Crystal record: AgCu3V2F12 (Cmmm)

The starting structure is that of LiCu5F12 (Cmmm), with the Cu on one of its sites replaced by V, and Li replaced by Ag.

Method
VASP relaxed the atoms and the lattice in PBE+U, with PBE PAW potentials (F, V_pv, Cu, Ag), a 520 eV cutoff, Gaussian smearing of 0.05 eV, U = 3.25 eV on V d and 5×5×3 k-points along the computed cell's own vectors. r2SCAN was run once at that geometry, with no U, from the same starting spins. The spins are collinear and spin–orbit coupling is left out, so no moment has an orbital part. An atom's moment is the part within a sphere round it, so the atoms' moments needn't add up to the cell's. In a test, such moments on V to Ni lay typically 0.2 to 0.4 μB from measured ordered moments. In a test, a search of spin orders like the one below ended with antiparallel spins for three in four known antiferromagnets, and with parallel ones for seven in eight ferromagnets.

Computing times, on virtual CPUs of a shared Intel Xeon server
Method | k-points | Work | Runs | Total CPU time
PBE+U (VASP) | 5×5×3 | 1 cell of 18 atoms, relaxed | 9 | 15 h
r2SCAN (VASP) | 5×5×3 | 1 cell of 18 atoms, fixed geometry | 1 | 2.5 h
A total includes any relaxation, mostly from another method's geometry, and further runs for band edges, spin states, other properties or references, whose cells and meshes can differ.

In a metal, r2SCAN tends to overstate moments. The PBE+U formation energy is against the pure elements, each relaxed by the same method but with no U on V. It includes the fitted corrections of Wang et al. (2021) that the Materials Project uses: −0.462 eV for each F and −1.700 eV for each V. In a test on known compounds, such values lay typically 0.05 eV per atom from measured enthalpies, and over 0.18 in one case of ten. It doesn't show whether the crystal is stable against other compounds.

Results
Property | Method and value
Net spin moment of the 18-atom cell | PBE+U gives 2.00 μB, r2SCAN gives 3.34 μB
Formation energy | PBE+U gives −2.305 eV/atom
Volume | PBE+U gives 13.54 Å³ per atom

In PBE+U the state given has antiparallel spins that don't cancel, and no gap or one of under 0.1 eV. Its spins started with sizes of 3 μB on V and 1 μB on Cu. The crystal was first relaxed from a start with parallel spins, and two other patterns of signs were then tried at that geometry. The lower lay 13 meV per atom of Cu or V below the first state, so it was relaxed in its turn and is the one given. The first had parallel spins, with a net moment of 6.00 μB for this cell. An order that wasn't tried may lie lower. The relaxation kept the symmetry of the atoms and their starting spins. Any distortions of under 0.02 Å were then averaged out. r2SCAN reached another spin state than PBE+U did.

Structure
The crystal is orthorhombic, Cmmm (No. 65), with a = 6.764 Å, b = 7.454 Å, c = 9.668 Å. These and the sites are of the conventional cell, and the computed one has 18 atoms.

Element | Site | Position | Spin moment in PBE+U (μB) | Spin moment in r2SCAN (μB)
F | 4h | 0.1961, 0, 1/2 | −0.10 | −0.02
F | 8o | 0.2110, 0, 0.1887 | −0.03 | −0.03
F | 8n | 0, 0.3206, 0.3224 | −0.01 | 0.02
F | 4i | 0, 0.3372, 0 | 0.00 | 0.01
V | 4l | 0, 1/2, 0.1748 | 1.89 | 1.84
Cu | 4k | 0, 0, 0.3420 | −0.51 | −0.52
Cu | 2c | 0, 1/2, 1/2 | −0.53 | 0.56
Ag | 2a | 0, 0, 0 | −0.03 | −0.02